Relaxed structures: AgAlO2

In AgAlO2, one Al atom in 8 was replaced by Cu or Sb. All runs used one cell of 32 atoms, in which the atoms and the lattice relaxed.

Cu substituting for Al in AgAlO2 (Pna21), 1 in 8, spin-polarized, relaxed in HSE06:
32
Lattice="5.4483 -0.0547 -5.469 -5.4467 -0.0285 -5.4667 -5.4639 6.9599 0.0535" pbc="T T T"
O 0.685 1.207 -8.531
O -2.008 2.223 -8.533
Al -3.037 0.822 -8.202
Al -0.333 2.586 -8.1
Ag -3.059 4.323 -8.125
Ag -5.785 5.986 -8.12
O -2.89 0.419 -6.491
O 2.543 0.409 -6.487
O -5.664 2.879 -6.504
O -0.197 2.913 -6.374
O -3.364 4.593 -5.768
O -6.167 5.722 -5.783
O -0.711 5.689 -5.758
Ag -2.442 2.487 -5.463
Ag 3.07 2.498 -5.465
Ag 0.316 0.819 -5.448
Ag -5.128 0.883 -5.421
Al 0.317 4.296 -5.412
Al -7.875 6.042 -5.398
Al -2.4 6.048 -5.398
Cu -5.145 4.219 -5.33
O 0.16 3.959 -3.695
O -8.083 6.456 -3.701
O -2.559 6.467 -3.7
O -5.239 4.093 -3.475
O 0.727 1.221 -3.111
O -2.028 2.211 -3.115
Al -0.343 2.573 -2.756
Al -3.08 0.85 -2.73
Ag -2.989 4.356 -2.66
Ag -5.808 6.135 -2.651
O -3.434 4.674 -0.297

Cu substituting for Al in AgAlO2 (Pna21), 1 in 8, spin-polarized, relaxed in PBEsol:
32
Lattice="5.3983 -0.1141 -5.5225 -5.351 -0.0051 -5.4755 -5.4445 6.8819 0.1002" pbc="T T T"
O 0.603 1.082 -8.558
O -2.033 2.238 -8.627
Al -3.009 0.795 -8.263
Al -0.352 2.521 -8.141
Ag -3.041 4.293 -8.039
Ag -5.765 5.741 -7.969
O 2.532 0.36 -6.552
O -5.626 2.847 -6.554
O -2.835 0.421 -6.541
O -0.243 2.855 -6.404
O -3.221 4.451 -5.778
O -0.61 5.689 -5.758
O -6.014 5.726 -5.72
Ag 0.372 0.864 -5.47
Ag -2.465 2.4 -5.544
Ag 3.051 2.362 -5.513
Al 0.346 4.227 -5.449
Al -2.331 5.945 -5.398
Al -7.739 5.99 -5.388
Ag -5.051 1.058 -5.345
Cu -5.048 4.109 -5.281
O 0.186 3.897 -3.727
O -8.038 6.379 -3.69
O -2.537 6.351 -3.695
O -5.098 4.083 -3.412
O 0.639 1.114 -3.152
O -2.078 2.219 -3.189
Al -3.087 0.833 -2.751
Al -0.379 2.517 -2.8
Ag -2.92 4.306 -2.633
Ag -5.874 5.983 -2.586
O -3.344 4.564 -0.308

Cu substituting for Al in AgAlO2 (Pna21), 1 in 8, spin-polarized, relaxed in r2SCAN:
32
Lattice="5.4067 -0.081 -5.4808 -5.3926 -0.0201 -5.4662 -5.438 6.9588 0.0713" pbc="T T T"
O 0.641 1.165 -8.521
O -2.018 2.237 -8.549
Al -3.019 0.815 -8.217
Al -0.344 2.568 -8.099
Ag -3.032 4.336 -8.082
Ag -5.75 5.911 -8.055
O -2.859 0.411 -6.508
O 2.536 0.382 -6.509
O -5.64 2.876 -6.517
O -0.218 2.905 -6.373
O -3.29 4.559 -5.759
O -6.09 5.747 -5.747
O -0.666 5.705 -5.744
Ag 0.316 0.834 -5.455
Ag 3.038 2.448 -5.478
Ag -2.474 2.463 -5.494
Ag -5.086 0.948 -5.397
Al 0.324 4.281 -5.415
Al -7.801 6.045 -5.39
Al -2.365 6.032 -5.392
Cu -5.093 4.193 -5.308
O 0.166 3.939 -3.701
O -8.052 6.464 -3.699
O -2.546 6.464 -3.7
O -5.164 4.095 -3.444
O 0.687 1.189 -3.115
O -2.045 2.218 -3.14
Al -0.361 2.558 -2.768
Al -3.075 0.848 -2.736
Ag -2.931 4.363 -2.651
Ag -5.796 6.098 -2.642
O -3.384 4.651 -0.295

Sb substituting for Al in AgAlO2 (Pna21), 1 in 8, relaxed in HSE06:
32
Lattice="5.6673 0.2805 -5.5479 -5.3154 -0.0459 -5.2004 -5.281 7.0046 0.0239" pbc="T T T"
O 1.079 1.583 -8.502
Ag -2.6 4.555 -8.18
Al -0.165 2.738 -8.021
Ag -5.241 6.341 -7.988
Al -2.87 0.819 -7.913
O -1.802 2.178 -7.886
O 2.945 0.934 -6.427
O 0.237 3.226 -6.396
O -5.05 3.092 -6.262
O -2.912 0.317 -6.236
O -3.134 5.26 -6.099
O -0.309 6.01 -5.831
O -5.868 5.813 -5.631
Ag 0.565 1.034 -5.509
Al -1.979 6.457 -5.498
Ag -2.052 2.571 -5.409
Ag 3.46 2.829 -5.402
Al 0.682 4.604 -5.432
Ag -4.99 0.871 -5.245
Al -7.582 6.078 -5.163
Sb -4.612 4.467 -4.957
O -2.196 6.642 -3.766
O -6.08 3.72 -3.708
O 0.393 4.174 -3.749
O -7.633 6.631 -3.508
O 0.808 1.33 -3.19
O -1.828 2.422 -3.002
Al -0.094 2.794 -2.775
Al -2.874 1.019 -2.608
Ag -3.083 4.476 -2.647
Ag -5.498 6.169 -2.552
O -3.289 4.707 -0.258

Sb substituting for Al in AgAlO2 (Pna21), 1 in 8, relaxed in PBEsol:
32
Lattice="5.6487 0.3468 -5.5178 -5.3314 -0.0628 -5.2064 -5.2213 6.7918 -0.0279" pbc="T T T"
O 1.048 1.573 -8.551
Ag -2.702 4.571 -8.225
Al -0.211 2.714 -8.037
Ag -5.147 6.266 -8.043
Al -2.898 0.825 -7.886
O -1.882 2.238 -7.899
O 2.807 0.938 -6.368
O 0.255 3.153 -6.408
O -5.024 2.974 -6.28
O -2.915 0.402 -6.174
O -2.938 4.934 -6.031
O -0.232 5.939 -5.883
O -5.789 5.685 -5.745
Ag 0.426 1.025 -5.542
Al 0.745 4.526 -5.453
Al -1.915 6.284 -5.48
Ag -2.052 2.586 -5.382
Ag -5.063 0.845 -5.324
Ag 3.494 2.736 -5.338
Al -7.503 5.903 -5.212
Sb -4.57 4.338 -4.944
O -6.111 3.621 -3.781
O 0.391 4.126 -3.767
O -2.095 6.424 -3.732
O -7.523 6.377 -3.52
O 0.792 1.278 -3.235
O -1.851 2.39 -2.972
Al -0.103 2.743 -2.785
Ag -3.099 4.361 -2.657
Al -2.897 0.977 -2.594
Ag -5.388 5.962 -2.613
O -3.199 4.545 -0.33

Sb substituting for Al in AgAlO2 (Pna21), 1 in 8, relaxed in r2SCAN:
32
Lattice="5.6451 0.3155 -5.5347 -5.3005 -0.065 -5.1948 -5.227 6.9313 0.0102" pbc="T T T"
O 1.07 1.581 -8.522
Ag -2.606 4.574 -8.196
Al -0.166 2.732 -8.015
Ag -5.133 6.324 -7.99
Al -2.86 0.819 -7.897
O -1.809 2.195 -7.851
O 2.878 0.933 -6.407
O 0.282 3.209 -6.401
O -5.006 3.044 -6.259
O -2.917 0.324 -6.217
O -3.045 5.147 -6.062
O -0.267 5.988 -5.85
O -5.811 5.755 -5.665
Ag 0.483 1.013 -5.529
Al -1.936 6.401 -5.485
Ag -2.041 2.571 -5.39
Ag 3.468 2.795 -5.382
O -8.533 4.588 -5.442
Al 0.712 4.583 -5.429
Ag -5.031 0.848 -5.281
Al -7.517 6.013 -5.169
Sb -4.568 4.411 -4.935
O 0.381 4.168 -3.751
O -2.128 6.583 -3.751
O -6.068 3.667 -3.727
O -7.538 6.548 -3.506
O 0.808 1.33 -3.213
O -1.828 2.412 -2.976
Al -0.091 2.787 -2.774
Al -2.868 1.001 -2.602
Ag -3.06 4.453 -2.626
Ag -5.394 6.094 -2.573
